Relaxed structures: Pd6GeSi2

In Pd6GeSi2, one Si atom in 6 was replaced by Al or As. All runs used one cell of 27 atoms, in which the atoms and the lattice relaxed.

Pd6GeSi2 (P31m), relaxed in PBEsol (VASP):
{"group": "P31m", "cell": {"a": 6.524, "c": 3.471}, "sites": [["Ge", "1a", 0, 0, 0.4997], ["Pd", "3c", 0, 0.3949, 0.4997], ["Pd", "3c", 0, 0.7261, 0.9997], ["Si", "2b", "1/3", "2/3", 0.001]]}

Pd6GeSi2 (P31m), relaxed in LAK (VASP):
{"group": "P31m", "cell": {"a": 6.607, "c": 3.645}, "sites": [["Ge", "1a", 0, 0, 0.4995], ["Pd", "3c", 0, 0.3978, 0.4994], ["Pd", "3c", 0, 0.7276, 0.9994], ["Si", "2b", "1/3", "2/3", 0.0022]]}

Al substituting for Si in Pd6GeSi2 (P31m), 1 in 6, relaxed in PBEsol (VASP):
{"group": "R3", "cell": {"a": 11.369, "c": 10.332}, "sites": [["Al", "3a", 0, 0, 0.3297], ["Ge", "9b", 0.0021, 0.3277, 0.8334], ["Pd", "9b", 0.0835, 0.5108, 0], ["Pd", "9b", 0.0882, 0.2378, 0.0072], ["Pd", "9b", 0.0897, 0.5181, 0.3262], ["Pd", "9b", 0.1872, 0.1215, 0.8321], ["Pd", "9b", 0.1906, 0.7386, 0.8381], ["Pd", "9b", 0.2013, 0.7387, 0.1625], ["Si", "3a", 0, 0, 0.013], ["Si", "3a", 0, 0, 0.6519], ["Si", "9b", 0.0014, 0.6674, 0.0022]]}

As substituting for Si in Pd6GeSi2 (P31m), 1 in 6, relaxed in PBEsol (VASP):
{"group": "R3", "cell": {"a": 11.384, "c": 10.35}, "sites": [["As", "3a", 0, 0, 0.6694], ["Ge", "9b", 0.0006, 0.3359, 0.8335], ["Pd", "9b", 0.0876, 0.2375, 0.3347], ["Pd", "9b", 0.0886, 0.2387, 0.9975], ["Pd", "9b", 0.0898, 0.2424, 0.6681], ["Pd", "9b", 0.1904, 0.7376, 0.165], ["Pd", "9b", 0.1924, 0.7383, 0.5019], ["Pd", "9b", 0.1996, 0.7365, 0.833], ["Si", "3a", 0, 0, 0.0013], ["Si", "3a", 0, 0, 0.3286], ["Si", "9b", 0.0009, 0.6672, 0.9999]]}
